Hf2ZnIn (P4/mmm)

The starting structure is a calculated one from the Alexandria database (agm001139276).

The geometry is from r2SCAN (our DFT code, 500 eV cutoff) under symmetry constraints. Single-point runs followed with the hybrid HSE06 (our DFT code). Values from PBEsol (VASP) and the machine-learned potential PET-OMAD-S follow a separate relaxation.

Computing times, on virtual CPUs of a shared AMD EPYC server
Method | k-points | One run
r2SCAN (our DFT code) | 11×11×4 | 35 s on 1 CPU
r2SCAN (VASP) | 11×11×4 | not given
PBEsol (VASP) | 11×11×4 | not given
MS-PBEl (VASP) | 11×11×4 | not given
r2SCAN+SOC (our DFT code) | 11×11×4 | 76 s on 1 CPU
HSE06 (our DFT code) | 10×10×4 | 53 s on 4 CPUs
HISS (our DFT code) | 10×10×4 | 41 s on 4 CPUs
PET-OMAD-S | n/a | under 1 s on 1 CPU
One run is the wall time to compute the 4-atom cell from scratch, at fixed geometry with those k-points, plus any analysis of its bands, orbitals and charges, which differs between methods.

The Fermi velocity is from interpolated bands, which at times puts it 10 to 20% too low. HSE06 tends to make a metal's bands too wide and its moments too large, so a GGA is often nearer to measurement. The density of states is a broadened average over interpolated bands, and can be 20% or more from the value at the Fermi level itself.

The crystal is tetragonal (P4/mmm). Its primitive cell in extended XYZ format, in Å:
4
Lattice="3.0675 0 0 0 3.0675 0 0 0 8.2876" pbc="T T T"
Zn 1.534 1.534 0
In 1.534 1.534 4.144
Hf 0 0 1.88
Hf 0 0 6.407

At 0 K, PBEsol finds no imaginary vibration at the zone centre.

Formation energy (eV/atom): r2SCAN gives −0.210, PBEsol gives −0.203, PET-OMAD-S gives −0.225
Volume per atom (Å³): r2SCAN gives 19.50, PBEsol gives 18.97, PET-OMAD-S gives 19.12
Bulk modulus (GPa): PBEsol gives 115, PET-OMAD-S gives 106
Density of states at E_F (states/eV per atom): r2SCAN gives 0.80, HSE06 gives 0.70, PBEsol gives 0.84
Shear modulus (GPa): PBEsol gives 51, PET-OMAD-S gives 49
Debye temperature from elasticity (K): PBEsol gives 259, PET-OMAD-S gives 254
Highest phonon at Γ (cm⁻¹): PBEsol gives 190, PET-OMAD-S gives 197
Mean Fermi velocity (10⁵ m/s): r2SCAN gives 3.1, HSE06 gives 3.7, PBEsol gives 3.0

It has no band gap in r2SCAN, and the states at the Fermi level are mainly Hf d. It has none in HSE06 or HISS either. With 15×15×6 k-points in place of 11×11×4, r2SCAN gives a mean Fermi velocity of 3.4 × 10⁵ m/s.